Relaxed structures: CoNi7Ge4Si4

Biaxial strain was applied to CoNi7Ge4Si4 in the (010) plane. Positive strain is tensile. Indices refer to the conventional cell of the ordered crystal (Pm). The atoms and the rest of the lattice relaxed, so that the only stress is the imposed one.

CoNi7Ge4Si4 (Pm), relaxed in PBEsol (VASP):
{"group": "Pm", "cell": {"a": 5.184, "b": 3.374, "c": 11.357, "beta": 90.0}, "sites": [["Co", "1b", 0.9928, 0.5, 0.4088], ["Ge", "1a", 0.1858, 0, 0.7875], ["Ge", "1a", 0.6863, 0, 0.9568], ["Ge", "1b", 0.3113, 0.5, 0.0442], ["Ge", "1b", 0.8176, 0.5, 0.2144], ["Ni", "1a", 0.0068, 0, 0.0984], ["Ni", "1a", 0.0083, 0, 0.5917], ["Ni", "1a", 0.4989, 0, 0.1625], ["Ni", "1a", 0.5141, 0, 0.6485], ["Ni", "1b", 0.4854, 0.5, 0.3501], ["Ni", "1b", 0.4996, 0.5, 0.8379], ["Ni", "1b", 0.9913, 0.5, 0.9013], ["Si", "1a", 0.1788, 0, 0.301], ["Si", "1a", 0.6904, 0, 0.4557], ["Si", "1b", 0.3163, 0.5, 0.54], ["Si", "1b", 0.8164, 0.5, 0.7011]]}

CoNi7Ge4Si4 (Pm), -2% biaxial strain in the (010) plane, relaxed in r2SCAN (VASP):
{"group": "Pm", "cell": {"a": 5.078, "b": 3.457, "c": 11.24, "beta": 90.01}, "sites": [["Co", "1b", 0.9921, 0.5, 0.5914], ["Ge", "1a", 0.1845, 0, 0.2112], ["Ge", "1a", 0.686, 0, 0.0447], ["Ge", "1b", 0.3115, 0.5, 0.9538], ["Ge", "1b", 0.8194, 0.5, 0.787], ["Ni", "1a", 0.0075, 0, 0.9005], ["Ni", "1a", 0.0084, 0, 0.4081], ["Ni", "1a", 0.4999, 0, 0.8382], ["Ni", "1a", 0.5142, 0, 0.3523], ["Ni", "1b", 0.4852, 0.5, 0.6488], ["Ni", "1b", 0.4989, 0.5, 0.161], ["Ni", "1b", 0.9914, 0.5, 0.1003], ["Si", "1a", 0.1774, 0, 0.6969], ["Si", "1a", 0.6892, 0, 0.5464], ["Si", "1b", 0.3177, 0.5, 0.4581], ["Si", "1b", 0.8166, 0.5, 0.3014]]}

CoNi7Ge4Si4 (Pm), -2% biaxial strain in the (010) plane, relaxed in PBEsol (VASP):
{"group": "Pm", "cell": {"a": 5.079, "b": 3.466, "c": 11.129, "beta": 90.0}, "sites": [["Co", "1b", 0.9903, 0.5, 0.5905], ["Ge", "1a", 0.1835, 0, 0.2094], ["Ge", "1a", 0.6847, 0, 0.0465], ["Ge", "1b", 0.313, 0.5, 0.9521], ["Ge", "1b", 0.8202, 0.5, 0.7886], ["Ni", "1a", 0.0089, 0, 0.902], ["Ni", "1a", 0.0102, 0, 0.4089], ["Ni", "1a", 0.5017, 0, 0.837], ["Ni", "1a", 0.5157, 0, 0.3511], ["Ni", "1b", 0.4835, 0.5, 0.6501], ["Ni", "1b", 0.4972, 0.5, 0.1623], ["Ni", "1b", 0.9899, 0.5, 0.0988], ["Si", "1a", 0.1773, 0, 0.6951], ["Si", "1a", 0.6886, 0, 0.5481], ["Si", "1b", 0.3182, 0.5, 0.4565], ["Si", "1b", 0.8173, 0.5, 0.3032]]}

CoNi7Ge4Si4 (Pm), -1% biaxial strain in the (010) plane, relaxed in r2SCAN (VASP):
{"group": "Pm", "cell": {"a": 5.129, "b": 3.416, "c": 11.355, "beta": 90.01}, "sites": [["Co", "1b", 0.9933, 0.5, 0.5917], ["Ge", "1a", 0.1854, 0, 0.2127], ["Ge", "1a", 0.6867, 0, 0.0434], ["Ge", "1b", 0.3107, 0.5, 0.9553], ["Ge", "1b", 0.8184, 0.5, 0.7854], ["Ni", "1a", 0.0064, 0, 0.9003], ["Ni", "1a", 0.0075, 0, 0.4077], ["Ni", "1a", 0.4986, 0, 0.8385], ["Ni", "1a", 0.5134, 0, 0.3526], ["Ni", "1b", 0.4862, 0.5, 0.6487], ["Ni", "1b", 0.5, 0.5, 0.1609], ["Ni", "1b", 0.9921, 0.5, 0.1002], ["Si", "1a", 0.1782, 0, 0.6986], ["Si", "1a", 0.6901, 0, 0.5446], ["Si", "1b", 0.317, 0.5, 0.4597], ["Si", "1b", 0.8161, 0.5, 0.2996]]}

CoNi7Ge4Si4 (Pm), -1% biaxial strain in the (010) plane, relaxed in PBEsol (VASP):
{"group": "Pm", "cell": {"a": 5.131, "b": 3.42, "c": 11.242, "beta": 90.0}, "sites": [["Co", "1b", 0.9916, 0.5, 0.5909], ["Ge", "1a", 0.1846, 0, 0.211], ["Ge", "1a", 0.6855, 0, 0.0448], ["Ge", "1b", 0.3122, 0.5, 0.9539], ["Ge", "1b", 0.8189, 0.5, 0.787], ["Ni", "1a", 0.0078, 0, 0.9018], ["Ni", "1a", 0.0092, 0, 0.4085], ["Ni", "1a", 0.5003, 0, 0.8373], ["Ni", "1a", 0.5148, 0, 0.3513], ["Ni", "1b", 0.4845, 0.5, 0.65], ["Ni", "1b", 0.4984, 0.5, 0.1622], ["Ni", "1b", 0.9907, 0.5, 0.0987], ["Si", "1a", 0.178, 0, 0.6971], ["Si", "1a", 0.6895, 0, 0.5462], ["Si", "1b", 0.3173, 0.5, 0.4583], ["Si", "1b", 0.8168, 0.5, 0.301]]}

CoNi7Ge4Si4 (Pm), +1% biaxial strain in the (010) plane, relaxed in r2SCAN (VASP):
{"group": "Pm", "cell": {"a": 5.233, "b": 3.319, "c": 11.584, "beta": 90.01}, "sites": [["Co", "1b", 0.9955, 0.5, 0.5924], ["Ge", "1a", 0.1877, 0, 0.2153], ["Ge", "1a", 0.6884, 0, 0.0405], ["Ge", "1b", 0.3094, 0.5, 0.9588], ["Ge", "1b", 0.816, 0.5, 0.7829], ["Ni", "1a", 0.0044, 0, 0.9001], ["Ni", "1a", 0.0056, 0, 0.4073], ["Ni", "1a", 0.4961, 0, 0.8386], ["Ni", "1a", 0.5119, 0, 0.3528], ["Ni", "1b", 0.4878, 0.5, 0.6486], ["Ni", "1b", 0.5022, 0.5, 0.1609], ["Ni", "1b", 0.9934, 0.5, 0.1002], ["Si", "1a", 0.1793, 0, 0.702], ["Si", "1a", 0.6913, 0, 0.5411], ["Si", "1b", 0.3152, 0.5, 0.4629], ["Si", "1b", 0.8155, 0.5, 0.2956]]}

CoNi7Ge4Si4 (Pm), +1% biaxial strain in the (010) plane, relaxed in PBEsol (VASP):
{"group": "Pm", "cell": {"a": 5.235, "b": 3.318, "c": 11.47, "beta": 90.0}, "sites": [["Co", "1b", 0.994, 0.5, 0.5916], ["Ge", "1a", 0.1868, 0, 0.214], ["Ge", "1a", 0.6871, 0, 0.0415], ["Ge", "1b", 0.3105, 0.5, 0.9577], ["Ge", "1b", 0.8163, 0.5, 0.7841], ["Ni", "1a", 0.0057, 0, 0.9015], ["Ni", "1a", 0.0074, 0, 0.4081], ["Ni", "1a", 0.4977, 0, 0.8376], ["Ni", "1a", 0.5133, 0, 0.3515], ["Ni", "1b", 0.4862, 0.5, 0.6498], ["Ni", "1b", 0.5008, 0.5, 0.162], ["Ni", "1b", 0.9921, 0.5, 0.0987], ["Si", "1a", 0.1795, 0, 0.7009], ["Si", "1a", 0.6912, 0, 0.5424], ["Si", "1b", 0.3154, 0.5, 0.4617], ["Si", "1b", 0.8159, 0.5, 0.2969]]}

CoNi7Ge4Si4 (Pm), +2% biaxial strain in the (010) plane, relaxed in r2SCAN (VASP):
{"group": "Pm", "cell": {"a": 5.285, "b": 3.264, "c": 11.699, "beta": 90.01}, "sites": [["Co", "1b", 0.9967, 0.5, 0.5926], ["Ge", "1a", 0.1887, 0, 0.2168], ["Ge", "1a", 0.6891, 0, 0.0391], ["Ge", "1b", 0.3086, 0.5, 0.9601], ["Ge", "1b", 0.8147, 0.5, 0.7815], ["Ni", "1a", 0.0032, 0, 0.9001], ["Ni", "1a", 0.005, 0, 0.4073], ["Ni", "1a", 0.4948, 0, 0.8384], ["Ni", "1a", 0.5114, 0, 0.3529], ["Ni", "1b", 0.4883, 0.5, 0.6486], ["Ni", "1b", 0.5035, 0.5, 0.1609], ["Ni", "1b", 0.9943, 0.5, 0.1002], ["Si", "1a", 0.1799, 0, 0.7035], ["Si", "1a", 0.6921, 0, 0.5396], ["Si", "1b", 0.3147, 0.5, 0.4644], ["Si", "1b", 0.8152, 0.5, 0.2941]]}

CoNi7Ge4Si4 (Pm), +2% biaxial strain in the (010) plane, relaxed in PBEsol (VASP):
{"group": "Pm", "cell": {"a": 5.287, "b": 3.259, "c": 11.583, "beta": 90.0}, "sites": [["Co", "1b", 0.9952, 0.5, 0.5919], ["Ge", "1a", 0.1878, 0, 0.2156], ["Ge", "1a", 0.6878, 0, 0.0399], ["Ge", "1b", 0.3095, 0.5, 0.9592], ["Ge", "1b", 0.8151, 0.5, 0.7827], ["Ni", "1a", 0.0046, 0, 0.9015], ["Ni", "1a", 0.0067, 0, 0.4079], ["Ni", "1a", 0.4964, 0, 0.8376], ["Ni", "1a", 0.5126, 0, 0.3515], ["Ni", "1b", 0.4869, 0.5, 0.6499], ["Ni", "1b", 0.502, 0.5, 0.1619], ["Ni", "1b", 0.9928, 0.5, 0.0987], ["Si", "1a", 0.1802, 0, 0.7027], ["Si", "1a", 0.692, 0, 0.5407], ["Si", "1b", 0.3149, 0.5, 0.4634], ["Si", "1b", 0.8154, 0.5, 0.2951]]}

CoNi7Ge4Si4 (Pm), +2% biaxial strain in the (010) plane, other dimensions held, relaxed in r2SCAN (VASP):
{"group": "Pm", "cell": {"a": 5.285, "b": 3.374, "c": 11.699, "beta": 90.01}, "sites": [["Co", "1b", 0.9968, 0.5, 0.593], ["Ge", "1a", 0.1898, 0, 0.2153], ["Ge", "1a", 0.6905, 0, 0.0409], ["Ge", "1b", 0.3074, 0.5, 0.9583], ["Ge", "1b", 0.8143, 0.5, 0.7828], ["Ni", "1a", 0.0033, 0, 0.8989], ["Ni", "1a", 0.0042, 0, 0.4068], ["Ni", "1a", 0.4944, 0, 0.8391], ["Ni", "1a", 0.5109, 0, 0.3539], ["Ni", "1b", 0.4888, 0.5, 0.6474], ["Ni", "1b", 0.5038, 0.5, 0.1603], ["Ni", "1b", 0.9947, 0.5, 0.1014], ["Si", "1a", 0.1802, 0, 0.7015], ["Si", "1a", 0.6932, 0, 0.5414], ["Si", "1b", 0.3135, 0.5, 0.4628], ["Si", "1b", 0.814, 0.5, 0.2961]]}

CoNi7Ge4Si4 (Pm), +2% biaxial strain in the (010) plane, other dimensions held, relaxed in PBEsol (VASP):
{"group": "Pm", "cell": {"a": 5.287, "b": 3.375, "c": 11.583, "beta": 90.0}, "sites": [["Co", "1b", 0.9952, 0.5, 0.5921], ["Ge", "1a", 0.1887, 0, 0.2139], ["Ge", "1a", 0.689, 0, 0.042], ["Ge", "1b", 0.3084, 0.5, 0.9571], ["Ge", "1b", 0.8149, 0.5, 0.7841], ["Ni", "1a", 0.0046, 0, 0.9005], ["Ni", "1a", 0.0061, 0, 0.4076], ["Ni", "1a", 0.4962, 0, 0.838], ["Ni", "1a", 0.5124, 0, 0.3526], ["Ni", "1b", 0.4872, 0.5, 0.6488], ["Ni", "1b", 0.5021, 0.5, 0.1615], ["Ni", "1b", 0.9932, 0.5, 0.0997], ["Si", "1a", 0.1807, 0, 0.7003], ["Si", "1a", 0.6932, 0, 0.5428], ["Si", "1b", 0.3138, 0.5, 0.4616], ["Si", "1b", 0.8143, 0.5, 0.2973]]}
